Relaxed structures: Mg3Pd12Ga

In Mg3Pd12Ga, one Pd atom in 24 (site 4 of 5) was replaced by Co, Cu or Cd. All runs used one cell of 32 atoms, in which the atoms and the lattice relaxed.

Mg3Pd12Ga (P4/mmm), relaxed in PBEsol:
{"group": "P4/mmm", "cell": {"a": 3.91, "c": 15.45}, "sites": [["Ga", "1b", 0, 0, 0.5], ["Mg", "1a", 0, 0, 0], ["Mg", "2g", 0, 0, 0.2528], ["Pd", "1c", 0.5, 0.5, 0], ["Pd", "1d", 0.5, 0.5, 0.5], ["Pd", "2h", 0.5, 0.5, 0.2518], ["Pd", "4i", 0, 0.5, 0.126], ["Pd", "4i", 0, 0.5, 0.3793]]}

Mg3Pd12Ga (P4/mmm), relaxed in HSE06:
{"group": "P4/mmm", "cell": {"a": 3.988, "c": 15.244}, "sites": [["Ga", "1b", 0, 0, 0.5], ["Mg", "1a", 0, 0, 0], ["Mg", "2g", 0, 0, 0.2536], ["Pd", "1c", 0.5, 0.5, 0], ["Pd", "1d", 0.5, 0.5, 0.5], ["Pd", "2h", 0.5, 0.5, 0.2526], ["Pd", "4i", 0, 0.5, 0.1266], ["Pd", "4i", 0, 0.5, 0.3805]]}

Mg3Pd12Ga (P4/mmm), relaxed in HISS:
{"group": "P4/mmm", "cell": {"a": 3.998, "c": 15.18}, "sites": [["Ga", "1b", 0, 0, 0.5], ["Mg", "1a", 0, 0, 0], ["Mg", "2g", 0, 0, 0.2537], ["Pd", "1c", 0.5, 0.5, 0], ["Pd", "1d", 0.5, 0.5, 0.5], ["Pd", "2h", 0.5, 0.5, 0.253], ["Pd", "4i", 0, 0.5, 0.1268], ["Pd", "4i", 0, 0.5, 0.3811]]}

Co substituting for Pd (site 4 of 5) in Mg3Pd12Ga (P4/mmm), 1 in 24, spin-polarized, relaxed in PBEsol:
32
Lattice="3.8484 3.9317 0 3.8484 -3.9317 0 0 3.9317 -15.5051" pbc="T T T"
Pd 2.028 1.966 -15.446
Pd 5.669 1.966 -15.446
Pd 1.924 3.932 -13.551
Pd 5.773 3.932 -13.551
Co 3.848 1.966 -13.549
Pd 3.848 5.898 -13.548
Pd 2.029 1.966 -11.657
Pd 5.668 1.966 -11.657
Mg 3.848 -0.063 -11.587
Mg 3.848 3.994 -11.587
Pd 3.848 5.898 -9.669
Pd 3.848 1.966 -9.62
Pd 1.924 3.932 -9.648
Pd 5.773 3.932 -9.648
Ga 3.848 -0.003 -7.76
Pd 1.907 1.966 -7.761
Pd 5.79 1.966 -7.761
Ga 3.848 3.934 -7.76
Pd 3.848 -1.966 -5.86
Pd 1.924 0 -5.887
Pd 5.773 0 -5.887
Pd 3.848 1.966 -5.884
Mg 3.848 0.003 -3.911
Pd 1.931 1.966 -3.897
Pd 5.766 1.966 -3.897
Mg 3.848 3.929 -3.911
Pd 3.848 -1.966 -1.958
Pd 1.924 0 -1.927
Pd 5.773 0 -1.927
Pd 3.848 1.966 -1.926
Mg 3.848 0.065 0
Mg 3.848 3.867 0

Co substituting for Pd (site 4 of 5) in Mg3Pd12Ga (P4/mmm), 1 in 24, spin-polarized, relaxed in r2SCAN:
32
Lattice="3.8628 3.9836 0 3.8628 -3.9836 0 0 3.9836 -15.5855" pbc="T T T"
Pd 2.045 1.992 -15.52
Pd 5.681 1.992 -15.52
Co 3.863 1.992 -13.621
Pd 1.931 3.984 -13.621
Pd 5.794 3.984 -13.621
Pd 3.863 5.975 -13.618
Pd 2.044 1.992 -11.726
Pd 5.682 1.992 -11.726
Mg 3.863 -0.068 -11.633
Mg 3.863 4.051 -11.633
Pd 3.863 1.992 -9.663
Pd 1.931 3.984 -9.689
Pd 5.794 3.984 -9.689
Pd 3.863 5.975 -9.729
Ga 3.863 0.001 -7.799
Pd 1.903 1.992 -7.798
Pd 5.823 1.992 -7.798
Ga 3.863 3.982 -7.799
Pd 3.863 -1.992 -5.881
Pd 1.931 0 -5.924
Pd 5.794 0 -5.924
Pd 3.863 1.992 -5.918
Mg 3.863 0.002 -3.937
Pd 1.943 1.992 -3.918
Pd 5.783 1.992 -3.918
Mg 3.863 3.982 -3.937
Pd 3.863 -1.992 -1.973
Pd 1.931 0 -1.94
Pd 5.794 0 -1.94
Pd 3.863 1.992 -1.933
Mg 3.863 0.074 -0.011
Mg 3.863 3.91 -0.011

Cu substituting for Pd (site 4 of 5) in Mg3Pd12Ga (P4/mmm), 1 in 24, relaxed in PBEsol:
32
Lattice="3.8615 3.9255 0 3.8615 -3.9255 0 0 3.9255 -15.4956" pbc="T T T"
Pd 1.992 1.963 -15.454
Pd 5.732 1.963 -15.454
Mg 3.862 3.957 -15.489
Mg 3.862 7.819 -15.489
Cu 3.862 1.963 -13.54
Pd 1.931 3.925 -13.542
Pd 5.792 3.925 -13.542
Pd 3.862 5.888 -13.541
Mg 3.862 -0.03 -11.584
Pd 1.99 1.963 -11.634
Pd 5.733 1.963 -11.634
Mg 3.862 3.955 -11.584
Pd 3.862 1.963 -9.623
Pd 1.931 3.925 -9.634
Pd 5.792 3.925 -9.634
Pd 3.862 5.888 -9.647
Ga 3.862 -0.004 -7.758
Pd 1.923 1.963 -7.752
Pd 5.8 1.963 -7.752
Ga 3.862 3.929 -7.758
Pd 3.862 -1.963 -5.864
Pd 1.931 0 -5.882
Pd 5.792 0 -5.882
Pd 3.862 1.963 -5.877
Mg 3.862 0.004 -3.91
Pd 1.934 1.963 -3.898
Pd 5.789 1.963 -3.898
Mg 3.862 3.922 -3.91
Pd 3.862 -1.963 -1.953
Pd 1.931 0 -1.934
Pd 5.792 0 -1.934
Pd 3.862 1.963 -1.933

Cu substituting for Pd (site 4 of 5) in Mg3Pd12Ga (P4/mmm), 1 in 24, relaxed in r2SCAN:
32
Lattice="3.8814 3.9611 0 3.8814 -3.9611 0 0 3.9611 -15.5739" pbc="T T T"
Mg 3.881 4 -15.568
Mg 3.881 7.883 -15.568
Pd 2.014 1.981 -15.527
Pd 5.748 1.981 -15.527
Cu 3.881 1.981 -13.612
Pd 1.941 3.961 -13.611
Pd 5.822 3.961 -13.611
Pd 3.881 5.942 -13.607
Pd 2.018 1.981 -11.7
Pd 5.745 1.981 -11.7
Mg 3.881 -0.036 -11.64
Mg 3.881 3.997 -11.64
Pd 3.881 1.981 -9.656
Pd 1.941 3.961 -9.682
Pd 5.822 3.961 -9.682
Pd 3.881 5.942 -9.715
Ga 3.881 -0.004 -7.798
Pd 1.914 1.981 -7.792
Pd 5.849 1.981 -7.792
Ga 3.881 3.965 -7.798
Pd 3.881 -1.981 -5.879
Pd 1.941 0 -5.915
Pd 5.822 0 -5.915
Pd 3.881 1.981 -5.918
Mg 3.881 0.004 -3.931
Pd 1.95 1.981 -3.915
Pd 5.813 1.981 -3.915
Mg 3.881 3.957 -3.931
Pd 3.881 -1.981 -1.968
Pd 1.941 0 -1.941
Pd 5.822 0 -1.941
Pd 3.881 1.981 -1.935

Cd substituting for Pd (site 4 of 5) in Mg3Pd12Ga (P4/mmm), 1 in 24, relaxed in PBEsol:
32
Lattice="3.8695 3.9388 0 3.8695 -3.9388 0 0 3.9388 -15.6404" pbc="T T T"
Cd 3.87 1.969 -13.661
Pd 1.935 3.939 -13.668
Pd 5.804 3.939 -13.668
Pd 3.87 5.908 -13.67
Pd 1.955 1.969 -11.673
Pd 5.784 1.969 -11.673
Mg 3.87 -0.084 -11.609
Mg 3.87 4.023 -11.609
Pd 3.87 1.969 -9.71
Pd 1.935 3.939 -9.673
Pd 5.804 3.939 -9.673
Pd 3.87 5.908 -9.632
Ga 3.87 0.006 -7.807
Pd 1.97 1.969 -7.798
Pd 5.769 1.969 -7.798
Ga 3.87 3.933 -7.807
Pd 3.87 -1.969 -5.95
Pd 1.935 0 -5.939
Pd 5.804 0 -5.939
Pd 3.87 1.969 -5.901
Mg 3.87 -0.006 -3.97
Pd 1.923 1.969 -3.964
Pd 5.816 1.969 -3.964
Mg 3.87 3.944 -3.97
Pd 3.87 -1.969 -1.996
Pd 1.935 0 -2.004
Pd 5.804 0 -2.004
Pd 3.87 1.969 -2.032
Mg 3.87 0.083 -0.076
Mg 3.87 3.856 -0.076
Pd 1.966 -1.969 -0.025
Pd 5.773 -1.969 -0.025

Cd substituting for Pd (site 4 of 5) in Mg3Pd12Ga (P4/mmm), 1 in 24, relaxed in r2SCAN:
32
Lattice="3.8842 3.9779 0 3.8842 -3.9779 0 0 3.9779 -15.7431" pbc="T T T"
Pd 1.942 3.978 -13.758
Pd 5.826 3.978 -13.758
Pd 3.884 5.967 -13.762
Cd 3.884 1.989 -13.749
Pd 1.968 1.989 -11.753
Pd 5.801 1.989 -11.753
Mg 3.884 -0.097 -11.675
Mg 3.884 4.075 -11.675
Pd 3.884 1.989 -9.781
Pd 1.942 3.978 -9.731
Pd 5.826 3.978 -9.731
Pd 3.884 5.967 -9.685
Ga 3.884 0.006 -7.859
Ga 3.884 3.972 -7.859
Pd 1.992 1.989 -7.847
Pd 5.776 1.989 -7.847
Pd 3.884 -1.989 -6
Pd 1.942 0 -5.982
Pd 5.826 0 -5.982
Pd 3.884 1.989 -5.926
Mg 3.884 -0.007 -4
Pd 1.926 1.989 -3.99
Pd 5.843 1.989 -3.99
Mg 3.884 3.985 -4
Pd 3.884 -1.989 -2.013
Pd 1.942 0 -2.018
Pd 5.826 0 -2.018
Pd 3.884 1.989 -2.047
Mg 3.884 0.098 -0.083
Mg 3.884 3.88 -0.083
Pd 1.986 -1.989 -0.025
Pd 5.783 -1.989 -0.025

Cd substituting for Pd (site 4 of 5) in Mg3Pd12Ga (P4/mmm), 1 in 24, relaxed in HSE06:
32
Lattice="3.758 4.071 0 3.758 -4.071 0 0 4.071 -16.0307" pbc="T T T"
Cd 3.758 2.036 -14.011
Pd 1.879 4.071 -14.006
Pd 5.637 4.071 -14.006
Pd 3.758 6.107 -14.004
Pd 1.955 2.036 -11.964
Pd 5.561 2.036 -11.964
Mg 3.758 -0.111 -11.887
Mg 3.758 4.182 -11.887
Pd 3.758 6.107 -9.956
Pd 3.758 2.036 -9.884
Pd 1.879 4.071 -9.879
Pd 5.637 4.071 -9.879
Ga 3.758 0.019 -8.005
Pd 1.83 2.036 -7.983
Pd 5.686 2.036 -7.983
Ga 3.758 4.052 -8.005
Pd 1.879 0 -6.123
Pd 5.637 0 -6.123
Pd 3.758 2.036 -6.083
Pd 3.758 -2.036 -6.015
Mg 3.758 -0.011 -4.08
Pd 1.905 2.036 -4.068
Pd 5.611 2.036 -4.068
Mg 3.758 4.082 -4.08
Pd 3.758 -2.036 -2.096
Pd 1.879 0 -2.057
Pd 5.637 0 -2.057
Pd 3.758 2.036 -2.061
Mg 3.758 0.12 -0.082
Mg 3.758 3.951 -0.082
Pd 1.952 -2.036 -0.028
Pd 5.564 -2.036 -0.028

Cd substituting for Pd (site 4 of 5) in Mg3Pd12Ga (P4/mmm), 1 in 24, relaxed in HISS:
32
Lattice="3.6519 4.1305 0 3.6519 -4.1305 0 0 4.1305 -16.3132" pbc="T T T"
Cd 3.652 2.065 -14.272
Pd 1.826 4.13 -14.249
Pd 5.478 4.13 -14.249
Pd 3.652 6.196 -14.22
Mg 3.652 -0.175 -12.154
Mg 3.652 4.305 -12.154
Pd 2.081 2.065 -12.121
Pd 5.223 2.065 -12.121
Pd 3.652 6.196 -10.384
Pd 1.826 4.13 -10.032
Pd 5.478 4.13 -10.032
Pd 3.652 2.065 -9.793
Ga 3.652 0.096 -8.149
Pd 1.438 2.065 -8.127
Pd 5.866 2.065 -8.127
Ga 3.652 4.035 -8.149
Pd 3.652 2.065 -6.503
Pd 1.826 0 -6.258
Pd 5.478 0 -6.258
Pd 3.652 -2.065 -5.859
Pd 2.108 2.065 -4.173
Pd 5.196 2.065 -4.173
Mg 3.652 -0.106 -4.119
Mg 3.652 4.236 -4.119
Pd 3.652 -2.065 -2.255
Pd 1.826 0 -2.089
Pd 5.478 0 -2.089
Pd 3.652 2.065 -1.954
Mg 3.652 0.16 -0.061
Mg 3.652 3.97 -0.061
Pd 1.984 -2.065 -0.039
Pd 5.32 -2.065 -0.039
